Relaxed structures: Ir5Pt

Films of Ir5Pt with (010) faces were cut to different thicknesses. Each has the bulk's composition, and bare surfaces. The in-plane lattice was held at the bulk's, and all atoms relaxed.

The (010) surface of Ir5Pt (Cmmm), 5.8 Å film, relaxed in r2SCAN:
6
Lattice="3.8552 0 0 0 3.8552 0 0 0 16.9424" pbc="T T F"
Ir 0 0 6.609
Ir 1.928 1.928 6.609
Pt 1.928 0 8.471
Ir 0 1.928 8.471
Ir 0 0 10.333
Ir 1.928 1.928 10.333

The (010) surface of Ir5Pt (Cmmm), 5.8 Å film, relaxed in PBEsol:
6
Lattice="3.8411 0 0 0 3.8398 0 0 0 16.9424" pbc="T T F"
Ir 0 0 6.614
Ir 1.921 1.92 6.614
Pt 1.921 0 8.471
Ir 0 1.92 8.471
Ir 0 0 10.328
Ir 1.921 1.92 10.328

The (010) surface of Ir5Pt (Cmmm), 17.3 Å film, relaxed in r2SCAN:
18
Lattice="3.855 0 0 0 3.8553 0 0 0 28.5045" pbc="T T F"
Ir 0 0 6.589
Ir 1.928 1.928 6.585
Ir 0 1.928 8.421
Pt 1.928 0 8.459
Ir 0 0 10.404
Ir 1.928 1.928 10.425
Ir 1.928 0 12.267
Ir 0 1.928 12.317
Ir 0 0 14.252
Pt 1.928 1.928 14.252
Ir 1.928 0 16.238
Ir 0 1.928 16.188
Ir 0 0 18.101
Ir 1.928 1.928 18.08
Pt 1.928 0 20.046
Ir 0 1.928 20.083
Ir 0 0 21.916
Ir 1.928 1.928 21.919

The (010) surface of Ir5Pt (Cmmm), 17.3 Å film, relaxed in PBEsol:
18
Lattice="3.8411 0 0 0 3.8398 0 0 0 28.5045" pbc="T T F"
Ir 0 0 6.619
Ir 1.921 1.92 6.616
Pt 1.921 0 8.48
Ir 0 1.92 8.45
Ir 0 0 10.419
Ir 1.921 1.92 10.437
Ir 1.921 0 12.28
Ir 0 1.92 12.323
Ir 0 0 14.252
Pt 1.921 1.92 14.252
Ir 1.921 0 16.225
Ir 0 1.92 16.182
Ir 0 0 18.085
Ir 1.921 1.92 18.067
Pt 1.921 0 20.024
Ir 0 1.92 20.054
Ir 0 0 21.885
Ir 1.921 1.92 21.889
